Relaxed structures: BaSr3O4

In BaSr3O4, a fraction x of the Sr atoms was replaced by Ca. Every composition used one cell of 8 atoms with 3 of these sites, and the atoms and the lattice relaxed.

BaSr3O4 (Pm-3m), relaxed in r2SCAN+D3(BJ)-ATM:
{"group": "Pm-3m", "cell": {"a": 5.256}, "sites": [["Ba", "1a", 0, 0, 0], ["O", "1b", 0.5, 0.5, 0.5], ["O", "3d", 0, 0, 0.5], ["Sr", "3c", 0, 0.5, 0.5]]}

BaSr2CaO4 (P4/mmm), unstable to distortion according to a learned potential, relaxed in r2SCAN+D3(BJ)-ATM:
{"group": "P4/mmm", "cell": {"a": 5.186, "c": 5.19}, "sites": [["Ba", "1a", 0, 0, 0], ["Ca", "1c", 0.5, 0.5, 0], ["O", "1b", 0, 0, 0.5], ["O", "1d", 0.5, 0.5, 0.5], ["O", "2f", 0, 0.5, 0], ["Sr", "2e", 0, 0.5, 0.5]]}

BaSrCa2O4 (P4/mmm), unstable to distortion according to a learned potential, relaxed in PBEsol:
{"group": "P4/mmm", "cell": {"a": 5.095, "c": 5.085}, "sites": [["Ba", "1a", 0, 0, 0], ["Ca", "2e", 0, 0.5, 0.5], ["O", "1b", 0, 0, 0.5], ["O", "1d", 0.5, 0.5, 0.5], ["O", "2f", 0, 0.5, 0], ["Sr", "1c", 0.5, 0.5, 0]]}

BaSrCa2O4 (P4/mmm), unstable to distortion according to a learned potential, relaxed in r2SCAN+D3(BJ)-ATM:
{"group": "P4/mmm", "cell": {"a": 5.116, "c": 5.107}, "sites": [["Ba", "1a", 0, 0, 0], ["Ca", "2e", 0, 0.5, 0.5], ["O", "1b", 0, 0, 0.5], ["O", "1d", 0.5, 0.5, 0.5], ["O", "2f", 0, 0.5, 0], ["Sr", "1c", 0.5, 0.5, 0]]}

BaCa3O4 (Pm-3m), unstable to distortion according to a learned potential, relaxed in r2SCAN+D3(BJ)-ATM:
{"group": "Pm-3m", "cell": {"a": 5.032}, "sites": [["Ba", "1a", 0, 0, 0], ["Ca", "3c", 0, 0.5, 0.5], ["O", "1b", 0.5, 0.5, 0.5], ["O", "3d", 0, 0, 0.5]]}
